Relaxed structures: WTiN2

One point defect at a time was put into WTiN2: N vacancy; W vacancy. The perfect cell has 36 atoms. Its lattice was held, and the atoms relaxed.

A neutral N vacancy in WTiN2 (P-3m1), 36-atom cell, relaxed in PBEsol (Quantum ESPRESSO):
{"group": "R3m", "cell": {"a": 8.481, "c": 16.767}, "sites": [["N", "3a", 0, 0, 0.3076], ["N", "3a", 0, 0, 0.6412], ["N", "9b", 0.2219, 0.111, 0.1362], ["N", "9b", 0.222, 0.4439, 0.4698], ["N", "9b", 0.2222, 0.4444, 0.1363], ["N", "18c", 0.0002, 0.3302, 0.9745], ["Ti", "9b", 0.1031, 0.5516, 0.7237], ["Ti", "9b", 0.1105, 0.5552, 0.0553], ["Ti", "9b", 0.1109, 0.2219, 0.7225], ["W", "9b", 0.1106, 0.2211, 0.2224], ["W", "9b", 0.1109, 0.5554, 0.2226], ["W", "9b", 0.111, 0.2219, 0.8877]]}

A neutral W vacancy in WTiN2 (P-3m1), 36-atom cell, relaxed in PBEsol (Quantum ESPRESSO):
{"group": "R-3m", "cell": {"a": 8.481, "c": 16.767}, "sites": [["N", "18h", 0.0988, 0.5494, 0.5822], ["N", "18h", 0.1094, 0.2188, 0.2452], ["N", "18h", 0.1104, 0.2209, 0.5818], ["Ti", "3b", 0, 0, 0.5], ["Ti", "6c", 0, 0, 0.1536], ["Ti", "18g", 0, 0.3361, 0.5], ["W", "6c", 0, 0, 0.331], ["W", "18f", 0, 0.3364, 0]]}
